Relaxed structures: VCoNiSi3

A uniaxial stress strained VCoNiSi3 along [1-100]. Positive strain is tensile. Indices refer to the conventional cell of the ordered crystal (R3m). The atoms and the rest of the lattice relaxed, so that the only stress is the imposed one.

VCoNiSi3 (R3m), +0.75% uniaxial strain along [1-100], relaxed in r2SCAN (VASP):
{"group": "Cm", "cell": {"a": 6.591, "b": 3.769, "c": 6.658, "beta": 109.36}, "sites": [["Co", "2a", 0.0001, 0.5, 0.5003], ["Ni", "2a", 0.0006, 0, 0.0019], ["Si", "2a", 0.1248, 0.5, 0.8722], ["Si", "2a", 0.1257, 0, 0.3759], ["Si", "2a", 0.3766, 0, 0.1319], ["V", "2a", 0.3722, 0.5, 0.6178]]}

VCoNiSi3 (R3m), +0.75% uniaxial strain along [1-100], relaxed in PBEsol (VASP):
{"group": "Cm", "cell": {"a": 6.58, "b": 3.762, "c": 6.65, "beta": 109.33}, "sites": [["Co", "2a", 0.0001, 0.5, 0.5004], ["Ni", "2a", 0.0005, 0, 0.0019], ["Si", "2a", 0.1242, 0.5, 0.8702], ["Si", "2a", 0.1264, 0, 0.3776], ["Si", "2a", 0.3765, 0, 0.132], ["V", "2a", 0.3722, 0.5, 0.6179]]}

VCoNiSi3 (R3m), +1.5% uniaxial strain along [1-100], relaxed in r2SCAN (VASP):
{"group": "Cm", "cell": {"a": 6.641, "b": 3.759, "c": 6.659, "beta": 109.58}, "sites": [["Co", "2a", 0.0001, 0.5, 0.5004], ["Ni", "2a", 0.0004, 0, 0.0018], ["Si", "2a", 0.1256, 0.5, 0.8723], ["Si", "2a", 0.1263, 0, 0.3763], ["Si", "2a", 0.3757, 0, 0.1316], ["V", "2a", 0.3718, 0.5, 0.6176]]}

VCoNiSi3 (R3m), +1.5% uniaxial strain along [1-100], relaxed in PBEsol (VASP):
{"group": "Cm", "cell": {"a": 6.629, "b": 3.752, "c": 6.65, "beta": 109.55}, "sites": [["Co", "2a", 0.0001, 0.5, 0.5005], ["Ni", "2a", 0.0004, 0, 0.0018], ["Si", "2a", 0.1251, 0.5, 0.8704], ["Si", "2a", 0.127, 0, 0.378], ["Si", "2a", 0.3756, 0, 0.1317], ["V", "2a", 0.3718, 0.5, 0.6177]]}

VCoNiSi3 (R3m), +2.25% uniaxial strain along [1-100], relaxed in r2SCAN (VASP):
{"group": "Cm", "cell": {"a": 6.69, "b": 3.75, "c": 6.661, "beta": 109.81}, "sites": [["Co", "2a", 0.0002, 0.5, 0.5004], ["Ni", "2a", 0.0003, 0, 0.0018], ["Si", "2a", 0.1264, 0.5, 0.8725], ["Si", "2a", 0.1268, 0, 0.3767], ["Si", "2a", 0.3749, 0, 0.1313], ["V", "2a", 0.3714, 0.5, 0.6174]]}

VCoNiSi3 (R3m), +2.25% uniaxial strain along [1-100], relaxed in PBEsol (VASP):
{"group": "Cm", "cell": {"a": 6.678, "b": 3.743, "c": 6.651, "beta": 109.77}, "sites": [["Co", "2a", 0.0001, 0.5, 0.5005], ["Ni", "2a", 0.0003, 0, 0.0018], ["Si", "2a", 0.1259, 0.5, 0.8706], ["Si", "2a", 0.1276, 0, 0.3783], ["Si", "2a", 0.3747, 0, 0.1314], ["V", "2a", 0.3713, 0.5, 0.6175]]}

VCoNiSi3 (R3m), +2.25% uniaxial strain along [1-100], other dimensions held, relaxed in r2SCAN (VASP):
{"group": "Cm", "cell": {"a": 6.69, "b": 3.777, "c": 6.674, "beta": 109.52}, "sites": [["Co", "2a", 0.0003, 0.5, 0.5004], ["Ni", "2a", 0.0001, 0, 0.0017], ["Si", "2a", 0.1257, 0.5, 0.8722], ["Si", "2a", 0.127, 0, 0.377], ["Si", "2a", 0.3751, 0, 0.1314], ["V", "2a", 0.3717, 0.5, 0.6173]]}

VCoNiSi3 (R3m), +2.25% uniaxial strain along [1-100], other dimensions held, relaxed in PBEsol (VASP):
{"group": "Cm", "cell": {"a": 6.678, "b": 3.771, "c": 6.666, "beta": 109.51}, "sites": [["Co", "2a", 0.0003, 0.5, 0.5005], ["Ni", "2a", 0.0001, 0, 0.0018], ["Si", "2a", 0.1252, 0.5, 0.8703], ["Si", "2a", 0.1277, 0, 0.3787], ["Si", "2a", 0.375, 0, 0.1315], ["V", "2a", 0.3717, 0.5, 0.6173]]}
